Relaxed structures: CsKSeS

In CsKSeS, every Cs atom was replaced by Na or Rb. Each began in the structure of CsKSeS, and the atoms and the lattice relaxed within its symmetry.

CsKSeS (P3m1), relaxed in WC (Quantum ESPRESSO):
{"group": "P3m1", "cell": {"a": 5.225, "c": 6.164}, "sites": [["Cs", "1b", "1/3", "2/3", 0.0004], ["K", "1c", "2/3", "1/3", 0.4758], ["S", "1a", 0, 0, 0.3028], ["Se", "1a", 0, 0, 0.6726]]}

CsKSeS (P3m1), relaxed in rMS-RPBEl (VASP):
{"group": "P3m1", "cell": {"a": 5.437, "c": 6.649}, "sites": [["Cs", "1b", "1/3", "2/3", 0.9982], ["K", "1c", "2/3", "1/3", 0.4783], ["S", "1a", 0, 0, 0.3149], ["Se", "1a", 0, 0, 0.6602]]}

CsKSeS (P3m1), relaxed in SCAN (VASP):
{"group": "P3m1", "cell": {"a": 5.259, "c": 6.312}, "sites": [["Cs", "1b", "1/3", "2/3", 0.0014], ["K", "1c", "2/3", "1/3", 0.4746], ["S", "1a", 0, 0, 0.3072], ["Se", "1a", 0, 0, 0.6684]]}

NaKSeS (P3m1), unstable to distortion according to a learned potential, relaxed in r2SCAN (VASP):
{"group": "P3m1", "cell": {"a": 4.95, "c": 5.459}, "sites": [["K", "1c", "2/3", "1/3", 0.4695], ["Na", "1b", "1/3", "2/3", 0.9861], ["S", "1a", 0, 0, 0.2861], ["Se", "1a", 0, 0, 0.7099]]}

NaKSeS (P3m1), unstable to distortion according to a learned potential, relaxed in PBEsol (VASP):
{"group": "P3m1", "cell": {"a": 4.909, "c": 5.327}, "sites": [["K", "1c", "2/3", "1/3", 0.4685], ["Na", "1b", "1/3", "2/3", 0.9889], ["S", "1a", 0, 0, 0.2786], ["Se", "1a", 0, 0, 0.7156]]}

NaKSeS (P3m1), unstable to distortion according to a learned potential, relaxed in WC (Quantum ESPRESSO):
{"group": "P3m1", "cell": {"a": 4.916, "c": 5.334}, "sites": [["K", "1c", "2/3", "1/3", 0.4692], ["Na", "1b", "1/3", "2/3", 0.9871], ["S", "1a", 0, 0, 0.2791], ["Se", "1a", 0, 0, 0.7161]]}

NaKSeS (P3m1), unstable to distortion according to a learned potential, relaxed in rMS-RPBEl (VASP):
{"group": "P3m1", "cell": {"a": 5.073, "c": 5.588}, "sites": [["K", "1c", "2/3", "1/3", 0.4692], ["Na", "1b", "1/3", "2/3", 0.991], ["S", "1a", 0, 0, 0.2875], ["Se", "1a", 0, 0, 0.7039]]}

NaKSeS (P3m1), unstable to distortion according to a learned potential, relaxed in SCAN (VASP):
{"group": "P3m1", "cell": {"a": 4.936, "c": 5.428}, "sites": [["K", "1c", "2/3", "1/3", 0.4694], ["Na", "1b", "1/3", "2/3", 0.9908], ["S", "1a", 0, 0, 0.2817], ["Se", "1a", 0, 0, 0.7097]]}

RbKSeS (P3m1), relaxed in r2SCAN (VASP):
{"group": "P3m1", "cell": {"a": 5.197, "c": 5.971}, "sites": [["K", "1c", "2/3", "1/3", 0.4737], ["Rb", "1b", "1/3", "2/3", 0.0005], ["S", "1a", 0, 0, 0.2973], ["Se", "1a", 0, 0, 0.6801]]}

RbKSeS (P3m1), relaxed in PBEsol (VASP):
{"group": "P3m1", "cell": {"a": 5.157, "c": 5.808}, "sites": [["K", "1c", "2/3", "1/3", 0.4736], ["Rb", "1b", "1/3", "2/3", 0.0008], ["S", "1a", 0, 0, 0.2916], ["Se", "1a", 0, 0, 0.6856]]}

RbKSeS (P3m1), relaxed in WC (Quantum ESPRESSO):
{"group": "P3m1", "cell": {"a": 5.163, "c": 5.801}, "sites": [["K", "1c", "2/3", "1/3", 0.474], ["Rb", "1b", "1/3", "2/3", 0.0003], ["S", "1a", 0, 0, 0.2911], ["Se", "1a", 0, 0, 0.6862]]}

RbKSeS (P3m1), relaxed in rMS-RPBEl (VASP):
{"group": "P3m1", "cell": {"a": 5.359, "c": 6.298}, "sites": [["K", "1c", "2/3", "1/3", 0.4765], ["Rb", "1b", "1/3", "2/3", 0.9974], ["S", "1a", 0, 0, 0.3061], ["Se", "1a", 0, 0, 0.6716]]}

RbKSeS (P3m1), relaxed in SCAN (VASP):
{"group": "P3m1", "cell": {"a": 5.184, "c": 5.927}, "sites": [["K", "1c", "2/3", "1/3", 0.4729], ["Rb", "1b", "1/3", "2/3", 0.0025], ["S", "1a", 0, 0, 0.2949], ["Se", "1a", 0, 0, 0.6813]]}

RbKSeS (P3m1), held on the lattice of CsKSeS, relaxed in r2SCAN (VASP):
{"group": "P3m1", "cell": {"a": 5.27, "c": 6.348}, "sites": [["K", "1c", "2/3", "1/3", 0.4759], ["Rb", "1b", "1/3", "2/3", 0.9979], ["S", "1a", 0, 0, 0.3082], ["Se", "1a", 0, 0, 0.6695]]}

RbKSeS (P3m1), held on the lattice of CsKSeS, relaxed in PBEsol (VASP):
{"group": "P3m1", "cell": {"a": 5.221, "c": 6.179}, "sites": [["K", "1c", "2/3", "1/3", 0.4757], ["Rb", "1b", "1/3", "2/3", 0.998], ["S", "1a", 0, 0, 0.3035], ["Se", "1a", 0, 0, 0.6744]]}

RbKSeS (P3m1), held on the lattice of CsKSeS, relaxed in WC (Quantum ESPRESSO):
{"group": "P3m1", "cell": {"a": 5.225, "c": 6.165}, "sites": [["K", "1c", "2/3", "1/3", 0.476], ["Rb", "1b", "1/3", "2/3", 0.9976], ["S", "1a", 0, 0, 0.3029], ["Se", "1a", 0, 0, 0.6751]]}

RbKSeS (P3m1), held on the lattice of CsKSeS, relaxed in rMS-RPBEl (VASP):
{"group": "P3m1", "cell": {"a": 5.437, "c": 6.649}, "sites": [["K", "1c", "2/3", "1/3", 0.478], ["Rb", "1b", "1/3", "2/3", 0.9951], ["S", "1a", 0, 0, 0.3157], ["Se", "1a", 0, 0, 0.6628]]}

RbKSeS (P3m1), held on the lattice of CsKSeS, relaxed in SCAN (VASP):
{"group": "P3m1", "cell": {"a": 5.259, "c": 6.311}, "sites": [["K", "1c", "2/3", "1/3", 0.4744], ["Rb", "1b", "1/3", "2/3", 0.9982], ["S", "1a", 0, 0, 0.3074], ["Se", "1a", 0, 0, 0.6715]]}
